Relaxed structures: K2PtI6

In K2PtI6, one I atom in 24 (5-fold site) was replaced by Se, Br or Te. All runs used one cell of 36 atoms, in which the atoms and the lattice relaxed.

K2PtI6 (P4/mnc), relaxed in PBEsol (Quantum ESPRESSO):
{"group": "P4/mnc", "cell": {"a": 7.381, "c": 11.87}, "sites": [["I", "4e", 0, 0, 0.225], ["I", "8h", 0.194, 0.3026, 0.5], ["K", "4d", 0, 0.5, 0.25], ["Pt", "2a", 0, 0, 0]]}

K2PtI6 (P4/mnc), relaxed in r2SCAN (VASP):
{"group": "P4/mnc", "cell": {"a": 7.654, "c": 11.931}, "sites": [["I", "4e", 0, 0, 0.2259], ["I", "8h", 0.1935, 0.2953, 0], ["K", "4d", 0, 0.5, 0.25], ["Pt", "2a", 0, 0, 0]]}

Se substituting for I (5-fold site) in K2PtI6 (P4/mnc), 1 in 24, spin-polarized, relaxed in PBEsol (Quantum ESPRESSO):
{"group": "I4", "cell": {"a": 10.426, "c": 23.647}, "sites": [["I", "2a", 0, 0, 0.3863], ["I", "2a", 0, 0, 0.6122], ["I", "2a", 0, 0, 0.8876], ["I", "4b", 0, 0.5, 0.1368], ["I", "4b", 0, 0.5, 0.3626], ["I", "8c", 0.0532, 0.7522, 0.2489], ["I", "8c", 0.0537, 0.752, 0.7498], ["I", "8c", 0.0538, 0.7481, 0.4994], ["I", "8c", 0.0539, 0.7486, 0.0036], ["K", "8c", 0.2406, 0.2494, 0.1255], ["K", "8c", 0.2482, 0.7512, 0.875], ["Pt", "2a", 0, 0, 0.0026], ["Pt", "2a", 0, 0, 0.4993], ["Pt", "4b", 0, 0.5, 0.2495], ["Se", "2a", 0, 0, 0.1057]]}

Br substituting for I (5-fold site) in K2PtI6 (P4/mnc), 1 in 24, relaxed in PBEsol (Quantum ESPRESSO):
{"group": "I4", "cell": {"a": 10.425, "c": 23.676}, "sites": [["Br", "2a", 0, 0, 0.1074], ["I", "2a", 0, 0, 0.3872], ["I", "2a", 0, 0, 0.6129], ["I", "2a", 0, 0, 0.8891], ["I", "4b", 0, 0.5, 0.1373], ["I", "4b", 0, 0.5, 0.3628], ["I", "8c", 0.0536, 0.7521, 0.2496], ["I", "8c", 0.0538, 0.7481, 0.0008], ["I", "8c", 0.0543, 0.7481, 0.5002], ["I", "8c", 0.0548, 0.7521, 0.7501], ["K", "8c", 0.2396, 0.2466, 0.1248], ["K", "8c", 0.2481, 0.2493, 0.3752], ["Pt", "2a", 0, 0, 0.0008], ["Pt", "2a", 0, 0, 0.5002], ["Pt", "4b", 0, 0.5, 0.25]]}

Te substituting for I (5-fold site) in K2PtI6 (P4/mnc), 1 in 24, spin-polarized, relaxed in PBEsol (Quantum ESPRESSO) (doubtful):
{"group": "I4", "cell": {"a": 10.477, "c": 23.564}, "sites": [["I", "2a", 0, 0, 0.3855], ["I", "2a", 0, 0, 0.6121], ["I", "2a", 0, 0, 0.886], ["I", "4b", 0, 0.5, 0.1359], ["I", "4b", 0, 0.5, 0.3626], ["I", "8c", 0.0515, 0.7499, 0.0039], ["I", "8c", 0.0523, 0.7508, 0.7495], ["I", "8c", 0.053, 0.751, 0.2485], ["I", "8c", 0.0538, 0.7494, 0.4989], ["K", "8c", 0.2461, 0.751, 0.6252], ["K", "8c", 0.2466, 0.7526, 0.8753], ["Pt", "2a", 0, 0, 0.0024], ["Pt", "2a", 0, 0, 0.4987], ["Pt", "4b", 0, 0.5, 0.2491], ["Te", "2a", 0, 0, 0.1147]]}

Te substituting for I (5-fold site) in K2PtI6 (P4/mnc), 1 in 24, spin-polarized, relaxed in r2SCAN (VASP):
{"group": "I4", "cell": {"a": 10.862, "c": 23.693}, "sites": [["I", "2a", 0, 0, 0.3853], ["I", "2a", 0, 0, 0.6127], ["I", "2a", 0, 0, 0.8851], ["I", "4b", 0, 0.5, 0.1356], ["I", "4b", 0, 0.5, 0.3631], ["I", "8c", 0.0484, 0.757, 0.0039], ["I", "8c", 0.0485, 0.7436, 0.7495], ["I", "8c", 0.0494, 0.744, 0.2486], ["I", "8c", 0.0506, 0.7565, 0.4989], ["K", "8c", 0.2451, 0.2455, 0.6255], ["K", "8c", 0.2461, 0.2466, 0.875], ["Pt", "2a", 0, 0, 0.0027], ["Pt", "2a", 0, 0, 0.4988], ["Pt", "4b", 0, 0.5, 0.2491], ["Te", "2a", 0, 0, 0.1139]]}
